Triclinic HfZrW2O10 from first principles

This crystal was derived from ZrWO5 (Cc; itself made from Nb2O5 by substitution) by replacing 50% of the Zr by Hf in an ordered pattern.

The geometry is from LDA (VASP, 520 eV cutoff). Single-point runs followed with the hybrid HSE06@PBE (GPAW). Values from the machine-learned potential CHGNet 0.3.0+D3(BJ) follow a separate relaxation.

Computing times, on virtual CPUs of a shared server
Method | k-points | One run
LDA (VASP) | 6×6×5 | not given
mBJ (VASP) | 6×6×5 | not given
HSE06@PBE (GPAW) | 3×3×3 | 8.9 min on 4 CPUs
CHGNet 0.3.0+D3(BJ) | n/a | under 1 s on 1 CPU
One run is the wall time to compute the 14-atom cell from scratch, at fixed geometry with those k-points, plus any analysis of its bands, orbitals and charges, which differs between methods.

The HSE06@PBE k-mesh misses a band edge, which was reached by a step of 0.11 eV along the LDA bands. Spin-orbit coupling is left out of the properties listed below, though the crystal holds W.

Property | Method and value
Band gap (eV) | LDA gives 2.08, HSE06@PBE gives 3.88
Formation energy (eV/atom) | LDA gives −3.009
Volume per atom (Å³) | LDA gives 11.87, CHGNet 0.3.0+D3(BJ) gives 12.60
Bulk modulus (GPa) | CHGNet 0.3.0+D3(BJ) gives 93

In LDA the gap is indirect; the valence edge is mainly O p; the conduction edge is mainly W d and O p.

At 0 K, CHGNet 0.3.0+D3(BJ) finds no imaginary vibration in a supercell of 28 atoms.

The crystal is triclinic (P1). Its primitive cell in POSCAR format:
HfZrW2O10
1.0
6.5253 -2.408 -0.113
6.5238 2.4037 -0.1109
-1.513 0.0029 5.3188
O Hf Zr W
10 1 1 2
Direct
0.8633 0.6987 0.8698
0.2635 0.1334 0.6173
0.1344 0.2612 0.1137
0.6965 0.8672 0.375
0.1172 0.9112 0.2387
0.9019 0.1207 0.7369
0.4826 0.2978 0.0726
0.6578 0.5543 0.4644
0.556 0.6568 0.965
0.2991 0.4789 0.574
0.6167 0.1155 0.7424
0.1204 0.6165 0.2441
0.902 0.3864 0.7433
0.3886 0.9014 0.243